Crystal record: RbKCd2F6 (P4/mmm)

RbKCd2F6 was built from RbKHg2F6 (P4/mmm; itself made from KHgF3 by substitution) by replacing Hg by Cd.

How was it computed?
PBEsol: plane-wave DFT (GPAW), gave the structure
HSE06@PBE: hybrid DFT (GPAW), at the PBEsol geometry
SevenNet-l3i5: machine-learned potential, relaxed for itself

Computing times, on virtual CPUs of a shared server
Method | k-points | One run
PBEsol (GPAW) | 6×6×3 | 2.1 min on 2 CPUs
HSE06@PBE (GPAW) | 3×3×2 | 2.1 min on 2 CPUs
SevenNet-l3i5 | n/a | under 1 s on 1 CPU
One run is the wall time to compute the 10-atom cell from scratch, at fixed geometry with those k-points, plus any analysis of its bands, orbitals and charges, which differs between methods.

A machine-learned potential finds that this structure, once disturbed, distorts and gains at least 13 meV per atom. The HSE06@PBE k-mesh misses a band edge, which was reached by a step of 0.24 eV along the PBEsol bands.

Where are the atoms?
Tetragonal, P4/mmm (No. 123), with a = 4.393 Å, c = 8.785 Å
F 1c (1/2, 1/2, 0), 4i (0, 1/2, 0.246), 1d (1/2, 1/2, 1/2)
K 1a (0, 0, 0)
Rb 1b (0, 0, 1/2)
Cd 2h (1/2, 1/2, 0.249)

Cd has 6 F at 2.19 to 2.20 Å.

What does the calculation predict?
Property | Method and value
Band gap (eV) | PBEsol gives 2.94, HSE06@PBE gives 5.04
Formation energy (eV/atom) | PBEsol gives −2.407, SevenNet-l3i5 gives −2.486
Volume per atom (Å³) | PBEsol gives 16.95, SevenNet-l3i5 gives 18.05
Bulk modulus (GPa) | SevenNet-l3i5 gives 56
Harmonic-mean electron mass (m_e) | PBEsol gives 0.434

In PBEsol the gap is indirect; the valence edge is mainly F p and Cd d; the conduction edge is mainly Cd s and F s.

What is known of its stability?
At 0 K, SevenNet-l3i5 finds a vibration that is very soft or unstable.